Relaxed structures: CdAs2

In CdAs2, every Cd atom was replaced by Mg or Zn. Each began in the structure of CdAs2, and the atoms and the lattice relaxed within its symmetry.

CdAs2 (I4122), relaxed in PBEsol+D3 (GPAW):
{"group": "I4_122", "cell": {"a": 7.8, "c": 4.69}, "sites": [["As", "8f", 0.0552, 0.25, 0.625], ["Cd", "4a", 0, 0, 0]]}

CdAs2 (I4122), relaxed in SCAN (VASP):
{"group": "I4_122", "cell": {"a": 8.025, "c": 4.692}, "sites": [["As", "8f", 0.0616, 0.25, 0.625], ["Cd", "4a", 0, 0, 0]]}

MgAs2 (I4122), relaxed in PBEsol+D3 (GPAW):
{"group": "I4_122", "cell": {"a": 7.732, "c": 4.615}, "sites": [["As", "8f", 0.0504, 0.25, 0.625], ["Mg", "4a", 0, 0, 0]]}

ZnAs2 (I4122), relaxed in PBEsol+D3 (GPAW):
{"group": "I4_122", "cell": {"a": 7.443, "c": 4.373}, "sites": [["As", "8f", 0.042, 0.25, 0.625], ["Zn", "4a", 0, 0, 0]]}

ZnAs2 (I4122), relaxed in SCAN (VASP):
{"group": "I4_122", "cell": {"a": 7.602, "c": 4.389}, "sites": [["As", "8f", 0.0482, 0.25, 0.625], ["Zn", "4a", 0, 0, 0]]}

ZnAs2 (I4122), held on the lattice of CdAs2, relaxed in r2SCAN (VASP):
{"group": "I4_122", "cell": {"a": 8.05, "c": 4.713}, "sites": [["As", "8f", 0.06, 0.25, 0.625], ["Zn", "4a", 0, 0, 0]]}

ZnAs2 (I4122), held on the lattice of CdAs2, relaxed in PBEsol (Quantum ESPRESSO):
{"group": "I4_122", "cell": {"a": 7.963, "c": 4.679}, "sites": [["As", "8f", 0.0563, 0.25, 0.625], ["Zn", "4a", 0, 0, 0]]}

ZnAs2 (I4122), held on the lattice of CdAs2, relaxed in PBEsol+D3 (GPAW):
{"group": "I4_122", "cell": {"a": 7.799, "c": 4.691}, "sites": [["As", "8f", 0.0531, 0.25, 0.625], ["Zn", "4a", 0, 0, 0]]}

ZnAs2 (I4122), held on the lattice of CdAs2, relaxed in SCAN (VASP):
{"group": "I4_122", "cell": {"a": 8.025, "c": 4.692}, "sites": [["As", "8f", 0.0597, 0.25, 0.625], ["Zn", "4a", 0, 0, 0]]}
